Crystal record: SiGe2P4 (P21/m)

This crystal was derived from Si3N4 (P63/m) by replacing N by P, then replacing 66.7% of the Si by Ge in an ordered pattern.

How was it computed?
PBE: plane-wave DFT (GPAW), gave the structure
PET-OMAD-S: machine-learned potential, relaxed for itself

Computing times, on virtual CPUs of a shared server
Method | k-points | One run
PBE (GPAW) | 3×3×7 | 4.3 min on 2 CPUs
r2SCAN (VASP) | 3×3×7 | not given
PET-OMAD-S | n/a | under 1 s on 1 CPU
One run is the wall time to compute the 14-atom cell from scratch, at fixed geometry with those k-points, plus any analysis of its bands, orbitals and charges, which differs between methods.

A machine-learned potential finds that this structure, once disturbed, distorts and gains at least 21 meV per atom. The formation energy's elemental references include orthorhombic P.

Where are the atoms?
Monoclinic, P21/m (No. 11), with a = 9.927 Å, b = 3.813 Å, c = 9.936 Å, β = 119.2°
P 2e (0.330, 1/4, 0.663), 2e (0.645, 1/4, 0.036), 2e (0.385, 1/4, 0.359), 2e (0.044, 3/4, 0.388)
Ge 2e (0.397, 3/4, 0.222), 2e (0.214, 1/4, 0.821)
Si 2e (0.182, 1/4, 0.405)

Si has 4 P at 2.25 to 2.31 Å; Ge has 4 P at 2.36 to 2.39 Å.

What does the calculation predict?
Property | PBE | PET-OMAD-S
Formation energy (eV/atom) | 0.180 | 0.177
Volume per atom (Å³) | 23.45 | 22.17

It has no band gap in PBE.

What is known of its stability?
At 0 K, PET-OMAD-S finds it unstable, with imaginary vibration at the zone centre (down to 111i cm⁻¹). In PBE it is unstable against its elements.